Relaxed structures: CoNiAgCu

In CoNiAgCu, every Cu atom was replaced by Al or Ir. Each began in the structure of CoNiAgCu, and the atoms and the lattice relaxed within its symmetry.

CoNiAgCu (Pmm2), spin-polarized, relaxed in MS-B86bl (VASP):
{"group": "Pmm2", "cell": {"a": 2.616, "b": 4.347, "c": 4.467}, "sites": [["Ag", "1b", 0, 0.5, 0.4982], ["Co", "1a", 0, 0, 0.8502], ["Cu", "1d", 0.5, 0.5, 0.9987], ["Ni", "1c", 0.5, 0, 0.3196]]}

CoNiAgAl (Pmm2), spin-polarized, unstable to distortion according to a learned potential, relaxed in PBEsol (our DFT code):
{"group": "Pmm2", "cell": {"a": 2.711, "b": 4.109, "c": 4.565}, "sites": [["Ag", "1b", 0, 0.5, 0.4978], ["Al", "1d", 0.5, 0.5, 0.9923], ["Co", "1a", 0, 0, 0.8576], ["Ni", "1c", 0.5, 0, 0.3189]]}

CoNiAgAl (Pmm2), spin-polarized, unstable to distortion according to a learned potential, relaxed in r2SCAN+rVV10 (our DFT code):
{"group": "Pmm2", "cell": {"a": 2.748, "b": 4.227, "c": 4.5}, "sites": [["Ag", "1b", 0, 0.5, 0.4906], ["Al", "1d", 0.5, 0.5, 0.9882], ["Co", "1a", 0, 0, 0.8647], ["Ni", "1c", 0.5, 0, 0.3232]]}

CoNiAgAl (Pmm2), spin-polarized, unstable to distortion according to a learned potential, relaxed in MS-B86bl (VASP):
{"group": "Pmm2", "cell": {"a": 2.782, "b": 4.248, "c": 4.475}, "sites": [["Ag", "1b", 0, 0.5, 0.4872], ["Al", "1d", 0.5, 0.5, 0.9855], ["Co", "1a", 0, 0, 0.8648], ["Ni", "1c", 0.5, 0, 0.3292]]}

CoNiAgIr (Pmm2), spin-polarized, relaxed in PBEsol (our DFT code):
{"group": "Pmm2", "cell": {"a": 2.639, "b": 4.173, "c": 4.777}, "sites": [["Ag", "1b", 0, 0.5, 0.5053], ["Co", "1a", 0, 0, 0.8554], ["Ir", "1d", 0.5, 0.5, 0.0016], ["Ni", "1c", 0.5, 0, 0.3043]]}

CoNiAgIr (Pmm2), spin-polarized, relaxed in r2SCAN+rVV10 (our DFT code):
{"group": "Pmm2", "cell": {"a": 2.683, "b": 4.206, "c": 4.767}, "sites": [["Ag", "1b", 0, 0.5, 0.5023], ["Co", "1a", 0, 0, 0.8607], ["Ir", "1d", 0.5, 0.5, 0.9997], ["Ni", "1c", 0.5, 0, 0.3039]]}

CoNiAgIr (Pmm2), spin-polarized, relaxed in MS-B86bl (VASP):
{"group": "Pmm2", "cell": {"a": 2.707, "b": 4.218, "c": 4.73}, "sites": [["Ag", "1b", 0, 0.5, 0.4981], ["Co", "1a", 0, 0, 0.868], ["Ir", "1d", 0.5, 0.5, 0.9942], ["Ni", "1c", 0.5, 0, 0.3064]]}

CoNiAgIr (Pmm2), spin-polarized, relaxed in HSE06 (our DFT code):
{"group": "Pmm2", "cell": {"a": 2.689, "b": 4.317, "c": 4.946}, "sites": [["Ag", "1b", 0, 0.5, 0.4954], ["Co", "1a", 0, 0, 0.8704], ["Ir", "1d", 0.5, 0.5, 0.9906], ["Ni", "1c", 0.5, 0, 0.3103]]}

CoNiAgIr (Pmm2), held on the lattice of CoNiAgCu, spin-polarized, relaxed in r2SCAN (our DFT code):
{"group": "Pmm2", "cell": {"a": 2.611, "b": 4.37, "c": 4.45}, "sites": [["Ag", "1b", 0, 0.5, 0.4974], ["Co", "1a", 0, 0, 0.8495], ["Ir", "1d", 0.5, 0.5, 0.997], ["Ni", "1c", 0.5, 0, 0.3228]]}

CoNiAgIr (Pmm2), held on the lattice of CoNiAgCu, spin-polarized, relaxed in PBEsol (our DFT code):
{"group": "Pmm2", "cell": {"a": 2.573, "b": 4.289, "c": 4.457}, "sites": [["Ag", "1b", 0, 0.5, 0.4992], ["Co", "1a", 0, 0, 0.8469], ["Ir", "1d", 0.5, 0.5, 0.9978], ["Ni", "1c", 0.5, 0, 0.3228]]}

CoNiAgIr (Pmm2), held on the lattice of CoNiAgCu, spin-polarized, relaxed in r2SCAN+rVV10 (our DFT code):
{"group": "Pmm2", "cell": {"a": 2.6, "b": 4.347, "c": 4.431}, "sites": [["Ag", "1b", 0, 0.5, 0.4974], ["Co", "1a", 0, 0, 0.8482], ["Ir", "1d", 0.5, 0.5, 0.997], ["Ni", "1c", 0.5, 0, 0.3241]]}

CoNiAgIr (Pmm2), held on the lattice of CoNiAgCu, spin-polarized, relaxed in MS-B86bl (VASP):
{"group": "Pmm2", "cell": {"a": 2.616, "b": 4.348, "c": 4.467}, "sites": [["Ag", "1b", 0, 0.5, 0.4972], ["Co", "1a", 0, 0, 0.8522], ["Ir", "1d", 0.5, 0.5, 0.9961], ["Ni", "1c", 0.5, 0, 0.3211]]}

CoNiAgIr (Pmm2), held on the lattice of CoNiAgCu, spin-polarized, relaxed in HSE06 (our DFT code):
{"group": "Pmm2", "cell": {"a": 2.653, "b": 4.468, "c": 4.607}, "sites": [["Ag", "1b", 0, 0.5, 0.4893], ["Co", "1a", 0, 0, 0.8563], ["Ir", "1d", 0.5, 0.5, 0.988], ["Ni", "1c", 0.5, 0, 0.333]]}
